Relaxed structures: Cd3ZnSSe3

In Cd3ZnSSe3, one Zn atom in 4 was replaced by Al, Cu or Sb. All runs used one cell of 32 atoms, in which the atoms and the lattice relaxed.

Cd3ZnSSe3 (Amm2), relaxed in r2SCAN:
{"group": "Amm2", "cell": {"a": 4.195, "b": 8.424, "c": 11.936}, "sites": [["Cd", "2a", 0, 0, 0.5052], ["Cd", "4e", 0.5, 0.2463, 0.7469], ["S", "2b", 0.5, 0, 0.6249], ["Se", "2b", 0.5, 0, 0.1138], ["Se", "4d", 0, 0.2394, 0.8815], ["Zn", "2a", 0, 0, 0.9996]]}

Cd3ZnSSe3 (Amm2), relaxed in PBEsol:
{"group": "Amm2", "cell": {"a": 4.163, "b": 8.358, "c": 11.835}, "sites": [["Cd", "2a", 0, 0, 0.5053], ["Cd", "4e", 0.5, 0.2462, 0.7468], ["S", "2b", 0.5, 0, 0.6248], ["Se", "2b", 0.5, 0, 0.114], ["Se", "4d", 0, 0.2398, 0.8813], ["Zn", "2a", 0, 0, 0.9997]]}

Cd3ZnSSe3 (Amm2), relaxed in r2SCAN+D3(BJ):
{"group": "Amm2", "cell": {"a": 4.171, "b": 8.38, "c": 11.875}, "sites": [["Cd", "2a", 0, 0, 0.5051], ["Cd", "4e", 0.5, 0.2466, 0.7468], ["S", "2b", 0.5, 0, 0.6249], ["Se", "2b", 0.5, 0, 0.1137], ["Se", "4d", 0, 0.2393, 0.8815], ["Zn", "2a", 0, 0, 0.9997]]}

Cd3ZnSSe3 (Amm2), relaxed in HSE06:
{"group": "Amm2", "cell": {"a": 4.21, "b": 8.444, "c": 11.965}, "sites": [["Cd", "2a", 0, 0, 0.5053], ["Cd", "4e", 0.5, 0.2459, 0.747], ["S", "2b", 0.5, 0, 0.6248], ["Se", "2b", 0.5, 0, 0.1146], ["Se", "4d", 0, 0.2402, 0.8809], ["Zn", "2a", 0, 0, 0.9995]]}

Al substituting for Zn in Cd3ZnSSe3 (Amm2), 1 in 4, relaxed in r2SCAN:
{"group": "Imm2", "cell": {"a": 8.453, "b": 16.858, "c": 11.996}, "sites": [["Al", "2a", 0, 0, 0.0001], ["Cd", "2a", 0, 0, 0.4954], ["Cd", "2b", 0, 0.5, 0.49], ["Cd", "4d", 0, 0.2485, 0.4949], ["Cd", "8e", 0.2435, 0.3763, 0.2524], ["Cd", "8e", 0.2451, 0.1271, 0.254], ["S", "4d", 0, 0.1242, 0.375], ["S", "4d", 0, 0.374, 0.3763], ["Se", "4c", 0.235, 0, 0.1163], ["Se", "4c", 0.2386, 0.5, 0.1176], ["Se", "4d", 0, 0.1222, 0.8892], ["Se", "4d", 0, 0.3751, 0.8846], ["Se", "8e", 0.2401, 0.2509, 0.1191], ["Zn", "2b", 0, 0.5, 0.9986], ["Zn", "4d", 0, 0.2525, 0.0031]]}

Al substituting for Zn in Cd3ZnSSe3 (Amm2), 1 in 4, relaxed in PBEsol:
{"group": "Imm2", "cell": {"a": 8.386, "b": 16.733, "c": 11.893}, "sites": [["Al", "2a", 0, 0, 0.0001], ["Cd", "2a", 0, 0, 0.5047], ["Cd", "2b", 0, 0.5, 0.5103], ["Cd", "4d", 0, 0.2485, 0.5051], ["Cd", "8e", 0.2434, 0.3762, 0.7476], ["Cd", "8e", 0.2449, 0.1271, 0.746], ["S", "4d", 0, 0.1243, 0.6248], ["S", "4d", 0, 0.3739, 0.6237], ["Se", "4c", 0.237, 0, 0.8827], ["Se", "4c", 0.239, 0.5, 0.8822], ["Se", "4d", 0, 0.1234, 0.1117], ["Se", "4d", 0, 0.3752, 0.1156], ["Se", "8e", 0.2405, 0.2509, 0.8808], ["Zn", "2b", 0, 0.5, 0.0015], ["Zn", "4d", 0, 0.2525, 0.9972]]}

Al substituting for Zn in Cd3ZnSSe3 (Amm2), 1 in 4, relaxed in r2SCAN+D3(BJ):
{"group": "Imm2", "cell": {"a": 8.408, "b": 16.762, "c": 11.933}, "sites": [["Al", "2a", 0, 0, 0], ["Cd", "2a", 0, 0, 0.4957], ["Cd", "2b", 0, 0.5, 0.4903], ["Cd", "4d", 0, 0.2484, 0.495], ["Cd", "8e", 0.2438, 0.3762, 0.2525], ["Cd", "8e", 0.2454, 0.127, 0.254], ["S", "4d", 0, 0.1241, 0.3749], ["S", "4d", 0, 0.3739, 0.3763], ["Se", "4c", 0.2353, 0, 0.1164], ["Se", "4c", 0.2385, 0.5, 0.1177], ["Se", "4d", 0, 0.1225, 0.8892], ["Se", "4d", 0, 0.3751, 0.8847], ["Se", "8e", 0.24, 0.2508, 0.1189], ["Zn", "2b", 0, 0.5, 0.9986], ["Zn", "4d", 0, 0.2524, 0.0028]]}

Cu substituting for Zn in Cd3ZnSSe3 (Amm2), 1 in 4, relaxed in r2SCAN:
{"group": "Imm2", "cell": {"a": 8.35, "b": 16.764, "c": 11.973}, "sites": [["Cd", "2a", 0, 0, 0.5056], ["Cd", "2b", 0, 0.5, 0.5036], ["Cd", "4d", 0, 0.2503, 0.5055], ["Cd", "8e", 0.2465, 0.124, 0.7481], ["Cd", "8e", 0.2489, 0.3746, 0.7461], ["Cu", "2a", 0, 0, 0.0019], ["S", "4d", 0, 0.1251, 0.6248], ["S", "4d", 0, 0.3755, 0.6244], ["Se", "4c", 0.2332, 0, 0.8834], ["Se", "4c", 0.2397, 0.5, 0.8802], ["Se", "4d", 0, 0.1238, 0.1112], ["Se", "4d", 0, 0.3754, 0.1136], ["Se", "8e", 0.239, 0.2499, 0.8811], ["Zn", "2b", 0, 0.5, 0.9991], ["Zn", "4d", 0, 0.2492, 0.0013]]}

Cu substituting for Zn in Cd3ZnSSe3 (Amm2), 1 in 4, relaxed in PBEsol:
{"group": "Imm2", "cell": {"a": 8.286, "b": 16.619, "c": 11.867}, "sites": [["Cd", "2a", 0, 0, 0.4945], ["Cd", "2b", 0, 0.5, 0.4972], ["Cd", "4d", 0, 0.2503, 0.4944], ["Cd", "8e", 0.2464, 0.1235, 0.2518], ["Cd", "8e", 0.2488, 0.3745, 0.2542], ["Cu", "2a", 0, 0, 0.9971], ["S", "4d", 0, 0.1251, 0.3753], ["S", "4d", 0, 0.3756, 0.3758], ["Se", "4c", 0.2323, 0, 0.1159], ["Se", "4c", 0.24, 0.5, 0.1201], ["Se", "4d", 0, 0.1231, 0.889], ["Se", "4d", 0, 0.3753, 0.886], ["Se", "8e", 0.2393, 0.2498, 0.1192], ["Zn", "2b", 0, 0.5, 0.0007], ["Zn", "4d", 0, 0.249, 0.9985]]}

Cu substituting for Zn in Cd3ZnSSe3 (Amm2), 1 in 4, relaxed in r2SCAN+D3(BJ):
{"group": "Imm2", "cell": {"a": 8.302, "b": 16.665, "c": 11.916}, "sites": [["Cd", "2a", 0, 0, 0.4945], ["Cd", "2b", 0, 0.5, 0.4968], ["Cd", "4d", 0, 0.2503, 0.4945], ["Cd", "8e", 0.2468, 0.1239, 0.2519], ["Cd", "8e", 0.2492, 0.3746, 0.2539], ["Cu", "2a", 0, 0, 0.9977], ["S", "4d", 0, 0.1251, 0.3752], ["S", "4d", 0, 0.3756, 0.3756], ["Se", "4c", 0.233, 0, 0.1165], ["Se", "4c", 0.2397, 0.5, 0.1199], ["Se", "4d", 0, 0.1238, 0.889], ["Se", "4d", 0, 0.3754, 0.8865], ["Se", "8e", 0.239, 0.2499, 0.1189], ["Zn", "2b", 0, 0.5, 0.0008], ["Zn", "4d", 0, 0.2492, 0.9986]]}

Cu substituting for Zn in Cd3ZnSSe3 (Amm2), 1 in 4, relaxed in HSE06:
{"group": "Imm2", "cell": {"a": 8.335, "b": 16.851, "c": 12.037}, "sites": [["Cd", "2a", 0, 0, 0.4943], ["Cd", "2b", 0, 0.5, 0.4944], ["Cd", "4d", 0, 0.2503, 0.4945], ["Cd", "8e", 0.2458, 0.1248, 0.252], ["Cd", "8e", 0.2488, 0.3747, 0.2532], ["Cu", "2a", 0, 0, 0.9981], ["S", "4d", 0, 0.1251, 0.3759], ["S", "4d", 0, 0.3754, 0.3761], ["Se", "4c", 0.2338, 0, 0.1182], ["Se", "4c", 0.2404, 0.5, 0.1205], ["Se", "4d", 0, 0.1243, 0.8882], ["Se", "4d", 0, 0.3755, 0.8855], ["Se", "8e", 0.2396, 0.25, 0.1195], ["Zn", "2b", 0, 0.5, 0.0006], ["Zn", "4d", 0, 0.2493, 0.998]]}

Sb substituting for Zn in Cd3ZnSSe3 (Amm2), 1 in 4, relaxed in r2SCAN:
{"group": "Imm2", "cell": {"a": 8.514, "b": 17.384, "c": 11.736}, "sites": [["Cd", "2a", 0, 0, 0.4962], ["Cd", "2b", 0, 0.5, 0.4834], ["Cd", "4d", 0, 0.2491, 0.4929], ["Cd", "8e", 0.2457, 0.128, 0.2536], ["Cd", "8e", 0.2468, 0.3733, 0.2526], ["S", "4d", 0, 0.1238, 0.3766], ["S", "4d", 0, 0.3735, 0.3753], ["Sb", "2a", 0, 0, 0.9811], ["Se", "4c", 0.2416, 0.5, 0.1254], ["Se", "4c", 0.2441, 0.5, 0.6225], ["Se", "4d", 0, 0.1499, 0.8819], ["Se", "4d", 0, 0.3817, 0.8873], ["Se", "8e", 0.24, 0.2506, 0.119], ["Zn", "2b", 0, 0.5, 0.0068], ["Zn", "4d", 0, 0.2638, 0.0038]]}

Sb substituting for Zn in Cd3ZnSSe3 (Amm2), 1 in 4, relaxed in PBEsol:
{"group": "Imm2", "cell": {"a": 8.441, "b": 17.229, "c": 11.652}, "sites": [["Cd", "2a", 0, 0, 0.4963], ["Cd", "2b", 0, 0.5, 0.4846], ["Cd", "4d", 0, 0.2491, 0.4931], ["Cd", "8e", 0.2446, 0.1281, 0.2534], ["Cd", "8e", 0.2463, 0.3737, 0.2529], ["S", "4d", 0, 0.1239, 0.3771], ["S", "4d", 0, 0.3736, 0.3759], ["Sb", "2a", 0, 0, 0.9798], ["Se", "4c", 0.2417, 0.5, 0.1251], ["Se", "4c", 0.2451, 0.5, 0.6233], ["Se", "4d", 0, 0.1499, 0.8816], ["Se", "4d", 0, 0.3818, 0.8858], ["Se", "8e", 0.2402, 0.251, 0.1192], ["Zn", "2b", 0, 0.5, 0.006], ["Zn", "4d", 0, 0.2644, 0.0036]]}

Sb substituting for Zn in Cd3ZnSSe3 (Amm2), 1 in 4, relaxed in r2SCAN+D3(BJ):
{"group": "Imm2", "cell": {"a": 8.468, "b": 17.328, "c": 11.631}, "sites": [["Cd", "2a", 0, 0, 0.4962], ["Cd", "2b", 0, 0.5, 0.4826], ["Cd", "4d", 0, 0.2488, 0.4926], ["Cd", "8e", 0.2456, 0.1279, 0.2528], ["Cd", "8e", 0.248, 0.3735, 0.2533], ["S", "4d", 0, 0.1236, 0.3765], ["S", "4d", 0, 0.3733, 0.3756], ["Sb", "2a", 0, 0, 0.9785], ["Se", "4c", 0.2418, 0.5, 0.126], ["Se", "4c", 0.2453, 0.5, 0.6217], ["Se", "4d", 0, 0.1507, 0.8835], ["Se", "4d", 0, 0.3823, 0.8868], ["Se", "8e", 0.2403, 0.251, 0.1193], ["Zn", "2b", 0, 0.5, 0.0072], ["Zn", "4d", 0, 0.2651, 0.0044]]}

Sb substituting for Zn in Cd3ZnSSe3 (Amm2), 1 in 4, relaxed in HSE06:
{"group": "Imm2", "cell": {"a": 8.517, "b": 17.413, "c": 11.808}, "sites": [["Cd", "2a", 0, 0, 0.4963], ["Cd", "2b", 0, 0.5, 0.4857], ["Cd", "4d", 0, 0.2494, 0.4933], ["Cd", "8e", 0.2445, 0.1279, 0.2539], ["Cd", "8e", 0.2451, 0.3731, 0.2522], ["S", "4d", 0, 0.1241, 0.3775], ["S", "4d", 0, 0.3738, 0.3762], ["Sb", "2a", 0, 0, 0.9792], ["Se", "4c", 0.2423, 0.5, 0.1258], ["Se", "4c", 0.2488, 0.5, 0.6219], ["Se", "4d", 0, 0.149, 0.8806], ["Se", "4d", 0, 0.3815, 0.886], ["Se", "8e", 0.2405, 0.2504, 0.1196], ["Zn", "2b", 0, 0.5, 0.0064], ["Zn", "4d", 0, 0.2632, 0.0034]]}
